Relaxed structures: Nb3Ir

In Nb3Ir, one Nb atom in 24 was replaced by Na or Cd. All runs used one cell of 32 atoms, in which the atoms and the lattice relaxed.

Na substituting for Nb in Nb3Ir (Pm-3n), 1 in 24, relaxed in r2SCAN:
{"group": "I-4m2", "cell": {"a": 10.294, "c": 10.305}, "sites": [["Ir", "8i", 0, 0.2464, 0.1211], ["Ir", "8i", 0, 0.249, 0.6247], ["Na", "2c", 0, 0.5, 0.25], ["Nb", "2a", 0, 0, 0], ["Nb", "2b", 0, 0, 0.5], ["Nb", "2d", 0, 0.5, 0.75], ["Nb", "4e", 0, 0, 0.2502], ["Nb", "4f", 0, 0.5, 0.5052], ["Nb", "16j", 0.1248, 0.2511, 0.3738], ["Nb", "16j", 0.1258, 0.2506, 0.8735]]}

Na substituting for Nb in Nb3Ir (Pm-3n), 1 in 24, relaxed in PBEsol:
{"group": "I-4m2", "cell": {"a": 10.224, "c": 10.225}, "sites": [["Ir", "8i", 0, 0.246, 0.1213], ["Ir", "8i", 0, 0.2491, 0.6245], ["Na", "2c", 0, 0.5, 0.25], ["Nb", "2a", 0, 0, 0], ["Nb", "2b", 0, 0, 0.5], ["Nb", "2d", 0, 0.5, 0.75], ["Nb", "4e", 0, 0, 0.2503], ["Nb", "4f", 0, 0.5, 0.505], ["Nb", "16j", 0.125, 0.251, 0.3738], ["Nb", "16j", 0.1257, 0.2508, 0.8735]]}

Na substituting for Nb in Nb3Ir (Pm-3n), 1 in 24, relaxed in r2SCAN+SOC:
{"group": "I-4m2", "cell": {"a": 10.295, "c": 10.304}, "sites": [["Ir", "8i", 0, 0.2464, 0.1212], ["Ir", "8i", 0, 0.249, 0.6248], ["Na", "2c", 0, 0.5, 0.25], ["Nb", "2a", 0, 0, 0], ["Nb", "2b", 0, 0, 0.5], ["Nb", "2d", 0, 0.5, 0.75], ["Nb", "4e", 0, 0, 0.2502], ["Nb", "4f", 0, 0.5, 0.505], ["Nb", "16j", 0.1248, 0.251, 0.3739], ["Nb", "16j", 0.1258, 0.2506, 0.8736]]}

Na substituting for Nb in Nb3Ir (Pm-3n), 1 in 24, relaxed in HSE06:
{"group": "I-4m2", "cell": {"a": 10.249, "c": 10.267}, "sites": [["Ir", "8i", 0, 0.246, 0.1205], ["Ir", "8i", 0, 0.2489, 0.625], ["Na", "2c", 0, 0.5, 0.25], ["Nb", "2a", 0, 0, 0], ["Nb", "2b", 0, 0, 0.5], ["Nb", "2d", 0, 0.5, 0.75], ["Nb", "4e", 0, 0, 0.2501], ["Nb", "4f", 0, 0.5, 0.5056], ["Nb", "16j", 0.1245, 0.2512, 0.3737], ["Nb", "16j", 0.1261, 0.2503, 0.8736]]}

Cd substituting for Nb in Nb3Ir (Pm-3n), 1 in 24, relaxed in r2SCAN:
{"group": "I-4m2", "cell": {"a": 10.275, "c": 10.358}, "sites": [["Cd", "2c", 0, 0.5, 0.25], ["Ir", "8i", 0, 0.2468, 0.1209], ["Ir", "8i", 0, 0.2489, 0.6253], ["Nb", "2a", 0, 0, 0], ["Nb", "2b", 0, 0, 0.5], ["Nb", "2d", 0, 0.5, 0.75], ["Nb", "4e", 0, 0, 0.25], ["Nb", "4f", 0, 0.5, 0.5099], ["Nb", "16j", 0.1247, 0.2519, 0.3741], ["Nb", "16j", 0.1261, 0.2501, 0.8731]]}

Cd substituting for Nb in Nb3Ir (Pm-3n), 1 in 24, relaxed in PBEsol:
{"group": "I-4m2", "cell": {"a": 10.203, "c": 10.279}, "sites": [["Cd", "2c", 0, 0.5, 0.25], ["Ir", "8i", 0, 0.2465, 0.1212], ["Ir", "8i", 0, 0.249, 0.6251], ["Nb", "2a", 0, 0, 0], ["Nb", "2b", 0, 0, 0.5], ["Nb", "2d", 0, 0.5, 0.75], ["Nb", "4e", 0, 0, 0.2501], ["Nb", "4f", 0, 0.5, 0.5095], ["Nb", "16j", 0.1248, 0.2518, 0.3741], ["Nb", "16j", 0.1259, 0.2502, 0.8732]]}

Cd substituting for Nb in Nb3Ir (Pm-3n), 1 in 24, relaxed in r2SCAN+SOC:
{"group": "I-4m2", "cell": {"a": 10.275, "c": 10.357}, "sites": [["Cd", "2c", 0, 0.5, 0.25], ["Ir", "8i", 0, 0.2468, 0.121], ["Ir", "8i", 0, 0.2489, 0.6254], ["Nb", "2a", 0, 0, 0], ["Nb", "2b", 0, 0, 0.5], ["Nb", "2d", 0, 0.5, 0.75], ["Nb", "4e", 0, 0, 0.25], ["Nb", "4f", 0, 0.5, 0.5098], ["Nb", "16j", 0.1247, 0.2519, 0.3742], ["Nb", "16j", 0.1261, 0.2501, 0.8732]]}

Cd substituting for Nb in Nb3Ir (Pm-3n), 1 in 24, relaxed in HSE06:
{"group": "I-4m2", "cell": {"a": 10.23, "c": 10.32}, "sites": [["Cd", "2c", 0, 0.5, 0.25], ["Ir", "8i", 0, 0.2467, 0.1206], ["Ir", "8i", 0, 0.2488, 0.6256], ["Nb", "2a", 0, 0, 0], ["Nb", "2b", 0, 0, 0.5], ["Nb", "2d", 0, 0.5, 0.75], ["Nb", "4e", 0, 0, 0.2499], ["Nb", "4f", 0, 0.5, 0.5105], ["Nb", "16j", 0.1245, 0.252, 0.3739], ["Nb", "16j", 0.1262, 0.2499, 0.8732]]}
